Crystal record: CaIn3Bi2 (C2/c)

The starting structure is a calculated one from the Alexandria database (agm005631067).

The geometry is from PBEsol (420 eV cutoff) under symmetry constraints. Single-point runs followed with the hybrid HSE06 and the hybrid HSE12. Values from r2SCAN follow a separate relaxation.

Computing times, on virtual CPUs of a shared AMD EPYC server
Method | k-points | One run
PBEsol | 6×6×3 | 84 s on 1 CPU
r2SCAN | 6×6×3 | 68 s on 1 CPU
HSE06 | 6×6×3 | 67 s on 8 CPUs
HSE12 | 6×6×3 | 67 s on 8 CPUs
One run is the wall time to compute the 12-atom cell from scratch, at fixed geometry with those k-points, plus any analysis of its bands, orbitals and charges, which differs between methods.

PBEsol: This metal's shear constants change too much with the k-mesh or smearing to give. HSE06 tends to make a metal's bands too wide and its moments too large, so a GGA is often nearer to measurement. HSE12 tends to make a metal's bands too wide and its moments too large, so a GGA is often nearer to measurement. HSE12 is a refit of the screened hybrid HSE06, with more exact exchange. The density of states is a broadened average over interpolated bands, and can be 20% or more from the value at the Fermi level itself.

The crystal is monoclinic (C2/c). Its primitive cell in extended XYZ format, in Å:
12
Lattice="5.8343 -3.2968 -0.032 5.8343 3.2968 -0.032 -4.087 0 8.7927" pbc="T T T"
Ca 2.769 -1.69 6.563
Ca 4.813 1.69 2.166
In 2.769 1.591 6.563
In 4.813 -1.591 2.166
In 5.272 -0.061 4.999
In 2.31 0.061 3.73
In 0.266 -0.061 8.126
In 7.315 0.061 0.603
Bi 1.575 0.057 0.736
Bi 6.007 -0.057 7.993
Bi 8.051 0.057 3.597
Bi -0.469 -0.057 5.132

Property | Method and value
Formation energy (eV/atom) | PBEsol gives −0.253, r2SCAN gives −0.275
Volume per atom (Å³) | PBEsol gives 28.12, r2SCAN gives 29.35
Bulk modulus (GPa) | PBEsol gives 40
Density of states within 0.4 eV of E_F (states/eV per atom) | PBEsol gives 0.44, HSE06 gives 0.36, r2SCAN gives 0.35, HSE12 gives 0.34
Highest phonon at Γ (cm⁻¹) | PBEsol gives 173, r2SCAN gives 169

It has no band gap in PBEsol, and the states at the Fermi level are mainly In p and Bi p. It has none in HSE06 or HSE12 either. The machine-learned potential PET-OMAD-S has no result, as it relaxes the parent to another structure.

At 0 K, PBEsol finds no imaginary vibration at the zone centre, though r2SCAN finds a vibration that is very soft or unstable.